Computed properties of Sn3Ti3CoSeS (P-6)

Sn3Ti3CoSeS was derived from Zr3Ti3CoSe2 (P-62m) by replacing 50% of the Se by S in an ordered pattern, then replacing Zr by Sn.

Method
Structure relaxed by r2SCAN in a DFT program. Relaxed separately: the hybrid HISS+SOC, PBEsol and the machine-learned potential MACE-MPA-0.

Computing times, on virtual CPUs of a shared AMD EPYC server
Method | k-points | One run
r2SCAN | 5×5×9 | 68 s on 1 CPU
PBEsol | 5×5×9 | 37 s on 1 CPU
HISS+SOC | 5×5×9 | 5.9 min on 16 CPUs
MACE-MPA-0 | n/a | under 1 s on 1 CPU
PBEsol+DMFT (w2dynamics) | 10×6×6 | not given
One run is the wall time to compute the 9-atom cell from scratch, at fixed geometry with those k-points, plus any analysis of its bands, orbitals and charges, which differs between methods. DMFT's k-points and times are for primitive cells, which can have fewer atoms, and one run covers its bands and all the iterations of its loop.

A machine-learned potential finds that this structure, once disturbed, distorts and gains at least 156 meV per atom. The properties listed below are for a state with no moment on Co. The formation energy's elemental references include the S8 molecule. HISS+SOC tends to make a metal's bands too wide and its moments too large, so a GGA is often nearer to measurement. HISS is a doubly range-separated hybrid on PBE, with exact exchange only at middle range. The density of states is a broadened average over interpolated bands, and can be 20% or more from the value at the Fermi level itself.

Properties
Method | Formation energy (eV/atom) | Volume per atom (Å³) | Density of states at E_F (states/eV per atom) | Highest phonon at Γ (cm⁻¹)
r2SCAN | −0.240 | 18.75 | 0.83 | n/a
HISS+SOC | n/a | 18.19 | 0.47 | n/a
PBEsol | −0.349 | 18.12 | 0.91 | 267
MACE-MPA-0 | −0.382 | 18.65 | n/a | 256

It has no band gap in r2SCAN. It has none in HISS+SOC either. Dynamical mean-field theory (PBEsol+DMFT in w2dynamics; U = 7.3 eV and J = 0.88 eV on Co d; U = 3.7 eV and J = 0.57 eV on Ti d; a static U of 3 eV on S p and 3 eV on Se p) describes the paramagnet at 600 K. Such results depend on U and J, and some true Mott insulators stay metals. The paramagnet is a Fermi liquid. It has a mass enhancement of 1.2 and no large unscreened d moment.

Stability
At 0 K, r2SCAN finds a vibration that is very soft or unstable.

Structure
data_Sn3Ti3CoSeS
_symmetry_space_group_name_H-M 'P-6'
_symmetry_Int_Tables_number 174
_cell_length_a 6.906
_cell_length_b 6.906
_cell_length_c 4.086
_cell_angle_alpha 90
_cell_angle_beta 90
_cell_angle_gamma 120
loop_
_atom_site_label
_atom_site_fract_x
_atom_site_fract_y
_atom_site_fract_z
Ti1 0.2588 0.0095 0.5
Co1 0 0 0
S1 0.6667 0.3333 0.5
Se1 0.3333 0.6667 0.5
Sn1 0.6386 0.0055 0